Crystal record: N2SI2 (P21/c)

The starting structure is a calculated one from the Materials Cloud three-dimensional crystals database, as copied in the data set Massive Atomic Diversity.

r2SCAN+D3(BJ): meta-GGA DFT (VASP), gave the structure
HSE06+D3(BJ): hybrid DFT (VASP), at the r2SCAN+D3(BJ) geometry
rev-vdW-DF2: plane-wave DFT (VASP), relaxed for itself

Computing times, on virtual CPUs of a shared Intel Xeon server
Method | k-points | One run
r2SCAN+D3(BJ) (VASP) | 4×2×3 | 4.2 min on 8 CPUs
rev-vdW-DF2 (VASP) | 4×2×3 | 4.5 min on 6 CPUs
MS1 (VASP) | 4×2×3 | 6.1 min on 4 CPUs
r2SCAN+rVV10 (VASP) | 4×2×3 | 11 min on 4 CPUs
HSE06+D3(BJ) (VASP) | 2×1×2 | 5.1 min on 8 CPUs
One run is the wall time to compute the 20-atom cell from scratch, at fixed geometry with those k-points, plus any analysis of its bands, orbitals and charges, which differs between methods.

Spin-orbit coupling is left out of the properties listed below, though the crystal holds I. The formation energy's elemental references include the I2 molecule and the S8 molecule.

Monoclinic, P21/c (No. 14), with a = 5.746 Å, b = 12.462 Å, c = 8.090 Å, β = 101.3°
N 4e (0.052, 0.8866, 0.250), 4e (0.258, 0.2363, 0.407)
S 4e (0.178, 0.3525, 0.369)
I 4e (0.128, 0.0865, 0.315), 4e (0.660, 0.3059, 0.105)

Property | Method and value
Band gap (eV) | r2SCAN+D3(BJ) gives 1.86, HSE06+D3(BJ) gives 2.68, rev-vdW-DF2 gives 1.40
Formation energy (eV/atom) | r2SCAN+D3(BJ) gives 0.467, rev-vdW-DF2 gives 0.408
Volume per atom (Å³) | r2SCAN+D3(BJ) gives 28.40, rev-vdW-DF2 gives 27.30
Harmonic-mean electron mass (m_e) | r2SCAN+D3(BJ) gives 2.021, rev-vdW-DF2 gives 2.116

In r2SCAN+D3(BJ) the gap is indirect; the valence edge is mainly I p; the conduction edge is mainly N p and S p. The machine-learned potential MACE-MPA-0+D3(BJ) has no result, as it relaxes the crystal to another structure.

In r2SCAN+D3(BJ) it is unstable against its elements.